Relaxed structures: NbSiC2

In NbSiC2, every Nb atom was replaced by Ti, Mo or Ta. Each began in the structure of NbSiC2, and the atoms and the lattice relaxed within its symmetry.

TiSiC2 (P63mc), held on the lattice of NbSiC2, relaxed in PBE (GPAW):
{"group": "P6_3mc", "cell": {"a": 3.209, "c": 11.133}, "sites": [["C", "2a", 0, 0, 0.4894], ["C", "2b", "1/3", "2/3", 0.7581], ["Si", "2a", 0, 0, 0.3124], ["Ti", "2b", "1/3", "2/3", 0.564]]}
